Relaxed structures: SnGe3C4

In SnGe3C4, one Ge atom in 12 (site 1 of 3) was replaced by Li, Al or Ga. All runs used one cell of 32 atoms, in which the atoms and the lattice relaxed.

Li substituting for Ge (site 1 of 3) in SnGe3C4 (Pm), 1 in 12, relaxed in PBE:
32
Lattice="3.309 -1.9105 5.7477 -1.6322 8.666 0.0102 -8.3211 -2.9195 0.0102" pbc="T T T"
C -0.037 0.022 0.648
C -8.394 2.769 0.678
C -6.595 5.884 0.678
C -6.576 -0.051 0.75
C -3.377 0.033 0.817
C -4.918 2.839 0.766
C -1.717 2.908 0.817
C -3.244 5.721 0.75
Ge -4.995 -1.008 1.531
Li -8.237 4.755 1.534
Ge -1.624 4.83 1.531
Sn -6.679 1.937 1.646
Ge -3.325 1.92 1.571
Sn -5.017 4.816 1.646
Sn -1.619 -0.994 1.663
Sn 0.051 1.899 1.663
Ge 1.561 -0.901 4.064
Ge -5.028 -1.022 4.169
Ge -3.346 1.932 4.191
Ge -1.629 4.865 4.169
Ge -1.656 -0.964 4.279
Ge -6.658 1.911 4.254
Ge 0.007 1.917 4.279
Ge -4.984 4.811 4.254
C -3.33 -1.936 4.976
C -0.007 -1.906 5.045
C -5.016 0.929 4.959
C -1.663 0.96 4.976
C 1.647 0.958 5.045
C -6.603 3.812 5.006
C -3.312 3.88 4.959
C 0.012 3.852 4.976

Al substituting for Ge (site 1 of 3) in SnGe3C4 (Pm), 1 in 12, relaxed in PBE:
32
Lattice="3.3304 -1.9228 5.7187 -1.6639 8.6558 0.0004 -8.3281 -2.8869 0.0004" pbc="T T T"
C -6.595 -0.042 0.742
C 0.071 -0.041 0.732
C -4.934 2.848 0.745
C -8.391 2.908 0.743
C -3.262 5.733 0.742
C -6.714 5.812 0.743
C -3.392 0.033 0.777
C -1.724 2.921 0.777
Ge -5.001 -0.979 1.522
Ge -3.337 1.926 1.532
Al -8.325 4.806 1.49
Ge -1.652 4.821 1.522
Sn -1.645 -0.956 1.637
Sn -6.678 1.926 1.63
Sn 0.006 1.902 1.637
Sn -5.007 4.82 1.63
Ge -5.01 -0.971 4.146
Ge 1.655 -0.956 4.101
Ge -1.665 4.824 4.146
Ge -1.658 -0.969 4.232
Ge -6.659 1.934 4.226
Ge -3.34 1.928 4.153
Ge 0.01 1.921 4.232
Ge -5.004 4.8 4.226
C -3.323 -1.933 4.929
C -0.005 -1.911 4.949
C -5.01 0.955 4.914
C -1.655 0.956 4.929
C 1.652 0.96 4.949
C 0.013 3.844 4.929
C -6.676 3.854 4.935
C -3.332 3.862 4.914

Ga substituting for Ge (site 1 of 3) in SnGe3C4 (Pm), 1 in 12, relaxed in PBE:
32
Lattice="3.333 -1.9243 5.711 -1.6653 8.6643 0.0009 -8.3361 -2.89 0.0009" pbc="T T T"
C -6.601 -0.046 0.742
C 0.053 -0.03 0.728
C -8.396 2.892 0.742
C -4.941 2.852 0.746
C -3.261 5.739 0.742
C -6.702 5.825 0.742
C -3.398 0.036 0.772
C -1.73 2.925 0.772
Ge -5.004 -0.977 1.518
Ge -3.342 1.93 1.529
Ga -8.333 4.811 1.532
Ge -1.656 4.822 1.518
Sn -1.654 -0.957 1.63
Sn -6.68 1.923 1.63
Sn 0.002 1.91 1.63
Sn -5.005 4.823 1.63
Ge -5.014 -0.972 4.139
Ge 1.657 -0.957 4.1
Ge -1.665 4.828 4.139
Ge -1.662 -0.967 4.223
Ge -6.665 1.934 4.222
Ge -3.343 1.93 4.151
Ge 0.007 1.923 4.223
Ge -5.007 4.805 4.222
C -3.325 -1.936 4.921
C -0.007 -1.912 4.936
C -5.016 0.956 4.911
C -1.658 0.957 4.922
C 1.653 0.962 4.936
C 0.014 3.848 4.921
C -6.678 3.856 4.927
C -3.336 3.866 4.911
